Relaxed structures: Co2MnGa

In Co2MnGa, one Mn atom in 8 was replaced by Cr, Cu or Zn. All runs used one cell of 32 atoms, in which the atoms and the lattice relaxed.

Cr substituting for Mn in Co2MnGa (Fm-3m), 1 in 8, spin-polarized, relaxed in r2SCAN (VASP):
{"group": "Fm-3m", "cell": {"a": 11.359}, "sites": [["Co", "32f", 0.1243, 0.1243, 0.3757], ["Co", "32f", 0.125, 0.125, 0.125], ["Cr", "4b", 0, 0, 0.5], ["Ga", "8c", 0.25, 0.25, 0.25], ["Ga", "24e", 0, 0, 0.2503], ["Mn", "4a", 0, 0, 0], ["Mn", "24d", 0, 0.25, 0.25]]}

Cr substituting for Mn in Co2MnGa (Fm-3m), 1 in 8, spin-polarized, relaxed in PBEsol (GPAW):
{"group": "Fm-3m", "cell": {"a": 11.314}, "sites": [["Co", "32f", 0.1242, 0.1242, 0.3758], ["Co", "32f", 0.1251, 0.1251, 0.1251], ["Cr", "4b", 0, 0, 0.5], ["Ga", "8c", 0.25, 0.25, 0.25], ["Ga", "24e", 0, 0, 0.2496], ["Mn", "4a", 0, 0, 0], ["Mn", "24d", 0, 0.25, 0.25]]}

Cu substituting for Mn in Co2MnGa (Fm-3m), 1 in 8, spin-polarized, relaxed in r2SCAN (VASP):
{"group": "Fm-3m", "cell": {"a": 11.397}, "sites": [["Co", "32f", 0.1224, 0.1224, 0.3776], ["Co", "32f", 0.1252, 0.1252, 0.1252], ["Cu", "4b", 0, 0, 0.5], ["Ga", "8c", 0.25, 0.25, 0.25], ["Ga", "24e", 0, 0, 0.2471], ["Mn", "4a", 0, 0, 0], ["Mn", "24d", 0, 0.25, 0.25]]}

Cu substituting for Mn in Co2MnGa (Fm-3m), 1 in 8, spin-polarized, relaxed in PBEsol (GPAW):
{"group": "Fm-3m", "cell": {"a": 11.317}, "sites": [["Co", "32f", 0.1249, 0.1249, 0.3751], ["Co", "32f", 0.1251, 0.1251, 0.1251], ["Cu", "4b", 0, 0, 0.5], ["Ga", "8c", 0.25, 0.25, 0.25], ["Ga", "24e", 0, 0, 0.249], ["Mn", "4a", 0, 0, 0], ["Mn", "24d", 0, 0.25, 0.25]]}

Zn substituting for Mn in Co2MnGa (Fm-3m), 1 in 8, spin-polarized, relaxed in r2SCAN (VASP):
{"group": "Fm-3m", "cell": {"a": 11.396}, "sites": [["Co", "32f", 0.1238, 0.1238, 0.3762], ["Co", "32f", 0.1251, 0.1251, 0.1251], ["Ga", "8c", 0.25, 0.25, 0.25], ["Ga", "24e", 0, 0, 0.2469], ["Mn", "4a", 0, 0, 0], ["Mn", "24d", 0, 0.25, 0.25], ["Zn", "4b", 0, 0, 0.5]]}

Zn substituting for Mn in Co2MnGa (Fm-3m), 1 in 8, spin-polarized, relaxed in PBEsol (GPAW):
{"group": "Fm-3m", "cell": {"a": 11.316}, "sites": [["Co", "32f", 0.1252, 0.1252, 0.1252], ["Co", "32f", 0.1263, 0.1263, 0.3738], ["Ga", "8c", 0.25, 0.25, 0.25], ["Ga", "24e", 0, 0, 0.2489], ["Mn", "4a", 0, 0, 0], ["Mn", "24d", 0, 0.25, 0.25], ["Zn", "4b", 0, 0, 0.5]]}
